Relaxed structures: BaSrTi2O6

In BaSrTi2O6, one Ti atom in 6 (site 1 of 2) was replaced by Fe, Zr or Sn. All runs used one cell of 30 atoms, in which the atoms and the lattice relaxed.

BaSrTi2O6 (Cm), relaxed in PBEsol (VASP):
{"group": "Cm", "cell": {"a": 5.593, "b": 5.584, "c": 7.891, "beta": 90.13}, "sites": [["Ba", "2a", 0.0016, 0, 0.4993], ["O", "2a", 0.0094, 0.5, 0.492], ["O", "2a", 0.015, 0.5, 0.9948], ["O", "4b", 0.2623, 0.2487, 0.236], ["O", "4b", 0.2627, 0.2489, 0.7531], ["Sr", "2a", 0.4961, 0.5, 0.0006], ["Ti", "2a", 0.4922, 0, 0.2478], ["Ti", "2a", 0.4935, 0, 0.7583]]}

Fe substituting for Ti (site 1 of 2) in BaSrTi2O6 (Cm), 1 in 6, spin-polarized, relaxed in PBEsol (VASP):
30
Lattice="-5.5391 0 -0.0107 0.0165 0 -7.8462 -2.7696 -8.3078 -0.0053" pbc="T T T"
O -2.798 -5.553 -7.825
O -5.567 -2.755 -7.831
Ti -2.764 0 -6.007
O -6.955 -6.927 -5.929
O -4.195 -6.928 -5.926
Ti -2.761 -5.536 -5.919
O -4.191 -4.154 -5.931
O -1.421 -4.154 -5.925
Ti -5.53 -2.771 -5.924
O -4.186 -1.38 -5.924
O -1.425 -1.38 -5.921
Ba -5.557 -5.563 -3.9
O -2.798 -5.542 -3.885
O -5.567 -2.766 -3.891
Ba -2.787 -2.745 -3.894
Ba -0.023 0 -3.888
O -2.795 0 -3.787
O -6.925 -6.952 -1.873
O -4.211 -6.96 -1.865
Ti -2.786 -5.564 -1.921
O -4.187 -4.152 -1.87
O -1.418 -4.156 -1.865
Ti -5.556 -2.744 -1.926
O -4.156 -1.356 -1.868
O -1.441 -1.348 -1.86
Fe -2.796 0 -1.938
Sr -5.556 -5.545 -0.021
Sr -2.786 -2.763 -0.016
O -2.812 0 -0.018
Sr -0.024 0 -0.024

Zr substituting for Ti (site 1 of 2) in BaSrTi2O6 (Cm), 1 in 6, relaxed in PBEsol (VASP):
30
Lattice="-5.6314 0 -0.0094 0.0188 0 -8.0015 -2.8157 -8.4404 -0.0047" pbc="T T T"
Sr -5.59 0 -7.976
O -2.855 -5.574 -7.941
O -5.671 -2.866 -7.946
O -2.911 0 -7.903
Ti -2.754 -5.623 -6.11
Ti -5.569 -2.817 -6.114
O -7.11 -7.015 -6.03
O -4.273 -7.042 -6.044
O -4.284 -4.219 -6.007
O -1.469 -4.221 -6.002
O -4.295 -1.425 -6.026
O -1.457 -1.398 -6.039
Ti -2.739 0 -6.033
Ba -5.643 -5.602 -4.04
Ba -2.827 -2.838 -4.035
O -2.858 0 -4.046
Ba -0.003 0 -4.034
O -2.857 -5.617 -3.922
O -5.673 -2.824 -3.927
Ti -2.825 -5.593 -2.03
Ti -5.641 -2.848 -2.035
Zr -2.829 0 -1.961
O -7.125 -6.976 -1.893
O -4.213 -6.972 -1.866
O -4.265 -4.217 -1.897
O -1.449 -4.223 -1.892
O -4.309 -1.465 -1.888
O -1.397 -1.468 -1.861
Sr -5.614 -5.581 -0.014
Sr -2.798 -2.859 -0.009

Sn substituting for Ti (site 1 of 2) in BaSrTi2O6 (Cm), 1 in 6, relaxed in PBEsol (VASP):
30
Lattice="-5.6146 0 -0.0098 0.0181 0 -7.9771 -2.8073 -8.4174 -0.0049" pbc="T T T"
Sr -5.594 0 -7.961
O -2.845 -5.558 -7.924
O -5.652 -2.859 -7.929
O -2.872 0 -7.89
Ti -2.757 -5.609 -6.085
Ti -5.564 -2.808 -6.09
O -7.084 -7.001 -6.018
O -4.257 -7.019 -6.022
O -4.268 -4.207 -5.991
O -1.461 -4.21 -5.986
O -4.277 -1.416 -6.013
O -1.45 -1.398 -6.018
Ti -2.747 0 -6.023
Ba -5.628 -5.593 -4.019
Ba -2.821 -2.824 -4.014
O -2.842 0 -4.025
Ba -0.012 0 -4.008
O -2.844 -5.601 -3.912
O -5.651 -2.816 -3.917
Ti -2.824 -5.586 -2.017
Ti -5.631 -2.832 -2.022
Sn -2.832 0 -1.959
O -7.089 -6.967 -1.883
O -4.206 -6.965 -1.864
O -4.247 -4.205 -1.9
O -1.439 -4.213 -1.895
O -4.282 -1.45 -1.878
O -1.399 -1.453 -1.859
Sr -5.606 -5.575 -0.012
Sr -2.799 -2.843 -0.007
